Relaxed structures: MgC2

Biaxial strain was applied to MgC2 in the (001) plane. Positive strain is tensile. The atoms and the rest of the lattice relaxed, so that the only stress is the imposed one.

MgC2 (P42/mnm), relaxed in MS2 (VASP):
{"group": "P4_2/mnm", "cell": {"a": 3.916, "c": 4.921}, "sites": [["C", "4f", 0.1126, 0.8874, 0.5], ["Mg", "2a", 0, 0, 0]]}

MgC2 (P42/mnm), -0.8% biaxial strain in the (001) plane, relaxed in HSE06 (VASP):
{"group": "P4_2/mnm", "cell": {"a": 3.894, "c": 4.97}, "sites": [["C", "4f", 0.1128, 0.8872, 0.5], ["Mg", "2a", 0, 0, 0]]}

MgC2 (P42/mnm), -0.8% biaxial strain in the (001) plane, relaxed in PBEsol (GPAW):
{"group": "P4_2/mnm", "cell": {"a": 3.894, "c": 4.926}, "sites": [["C", "4f", 0.1137, 0.8863, 0.5], ["Mg", "2a", 0, 0, 0]]}

MgC2 (P42/mnm), -0.8% biaxial strain in the (001) plane, relaxed in r2SCAN (VASP):
{"group": "P4_2/mnm", "cell": {"a": 3.901, "c": 4.949}, "sites": [["C", "4f", 0.1129, 0.8871, 0.5], ["Mg", "2a", 0, 0, 0]]}

MgC2 (P42/mnm), -0.8% biaxial strain in the (001) plane, relaxed in LDA (VASP):
{"group": "P4_2/mnm", "cell": {"a": 3.858, "c": 4.862}, "sites": [["C", "4f", 0.1141, 0.8859, 0.5], ["Mg", "2a", 0, 0, 0]]}

MgC2 (P42/mnm), -0.8% biaxial strain in the (001) plane, relaxed in MS2 (VASP):
{"group": "P4_2/mnm", "cell": {"a": 3.885, "c": 4.947}, "sites": [["C", "4f", 0.1133, 0.8867, 0.5], ["Mg", "2a", 0, 0, 0]]}

MgC2 (P42/mnm), +0.8% biaxial strain in the (001) plane, relaxed in HSE06 (VASP):
{"group": "P4_2/mnm", "cell": {"a": 3.957, "c": 4.915}, "sites": [["C", "4f", 0.1113, 0.8887, 0.5], ["Mg", "2a", 0, 0, 0]]}

MgC2 (P42/mnm), +0.8% biaxial strain in the (001) plane, relaxed in PBEsol (GPAW):
{"group": "P4_2/mnm", "cell": {"a": 3.956, "c": 4.876}, "sites": [["C", "4f", 0.1122, 0.8878, 0.5], ["Mg", "2a", 0, 0, 0]]}

MgC2 (P42/mnm), +0.8% biaxial strain in the (001) plane, relaxed in r2SCAN (VASP):
{"group": "P4_2/mnm", "cell": {"a": 3.964, "c": 4.895}, "sites": [["C", "4f", 0.1114, 0.8886, 0.5], ["Mg", "2a", 0, 0, 0]]}

MgC2 (P42/mnm), +0.8% biaxial strain in the (001) plane, relaxed in LDA (VASP):
{"group": "P4_2/mnm", "cell": {"a": 3.92, "c": 4.816}, "sites": [["C", "4f", 0.1126, 0.8874, 0.5], ["Mg", "2a", 0, 0, 0]]}

MgC2 (P42/mnm), +0.8% biaxial strain in the (001) plane, relaxed in MS2 (VASP):
{"group": "P4_2/mnm", "cell": {"a": 3.947, "c": 4.895}, "sites": [["C", "4f", 0.1119, 0.8881, 0.5], ["Mg", "2a", 0, 0, 0]]}

MgC2 (P42/mnm), +1.6% biaxial strain in the (001) plane, relaxed in HSE06 (VASP):
{"group": "P4_2/mnm", "cell": {"a": 3.988, "c": 4.888}, "sites": [["C", "4f", 0.1106, 0.8894, 0.5], ["Mg", "2a", 0, 0, 0]]}

MgC2 (P42/mnm), +1.6% biaxial strain in the (001) plane, relaxed in PBEsol (GPAW):
{"group": "P4_2/mnm", "cell": {"a": 3.988, "c": 4.852}, "sites": [["C", "4f", 0.1115, 0.8885, 0.5], ["Mg", "2a", 0, 0, 0]]}

MgC2 (P42/mnm), +1.6% biaxial strain in the (001) plane, relaxed in r2SCAN (VASP):
{"group": "P4_2/mnm", "cell": {"a": 3.995, "c": 4.869}, "sites": [["C", "4f", 0.1107, 0.8893, 0.5], ["Mg", "2a", 0, 0, 0]]}

MgC2 (P42/mnm), +1.6% biaxial strain in the (001) plane, relaxed in LDA (VASP):
{"group": "P4_2/mnm", "cell": {"a": 3.951, "c": 4.792}, "sites": [["C", "4f", 0.1119, 0.8881, 0.5], ["Mg", "2a", 0, 0, 0]]}

MgC2 (P42/mnm), +1.6% biaxial strain in the (001) plane, relaxed in MS2 (VASP):
{"group": "P4_2/mnm", "cell": {"a": 3.979, "c": 4.869}, "sites": [["C", "4f", 0.1111, 0.8889, 0.5], ["Mg", "2a", 0, 0, 0]]}

MgC2 (P42/mnm), +1.6% biaxial strain in the (001) plane, other dimensions held, relaxed in HSE06 (VASP):
{"group": "P4_2/mnm", "cell": {"a": 3.988, "c": 4.943}, "sites": [["C", "4f", 0.1106, 0.8894, 0.5], ["Mg", "2a", 0, 0, 0]]}

MgC2 (P42/mnm), +1.6% biaxial strain in the (001) plane, other dimensions held, relaxed in PBEsol (GPAW):
{"group": "P4_2/mnm", "cell": {"a": 3.988, "c": 4.901}, "sites": [["C", "4f", 0.1115, 0.8885, 0.5], ["Mg", "2a", 0, 0, 0]]}

MgC2 (P42/mnm), +1.6% biaxial strain in the (001) plane, other dimensions held, relaxed in r2SCAN (VASP):
{"group": "P4_2/mnm", "cell": {"a": 3.995, "c": 4.922}, "sites": [["C", "4f", 0.1107, 0.8893, 0.5], ["Mg", "2a", 0, 0, 0]]}

MgC2 (P42/mnm), +1.6% biaxial strain in the (001) plane, other dimensions held, relaxed in LDA (VASP):
{"group": "P4_2/mnm", "cell": {"a": 3.951, "c": 4.839}, "sites": [["C", "4f", 0.1119, 0.8881, 0.5], ["Mg", "2a", 0, 0, 0]]}

MgC2 (P42/mnm), +1.6% biaxial strain in the (001) plane, other dimensions held, relaxed in MS2 (VASP):
{"group": "P4_2/mnm", "cell": {"a": 3.979, "c": 4.921}, "sites": [["C", "4f", 0.1112, 0.8888, 0.5], ["Mg", "2a", 0, 0, 0]]}
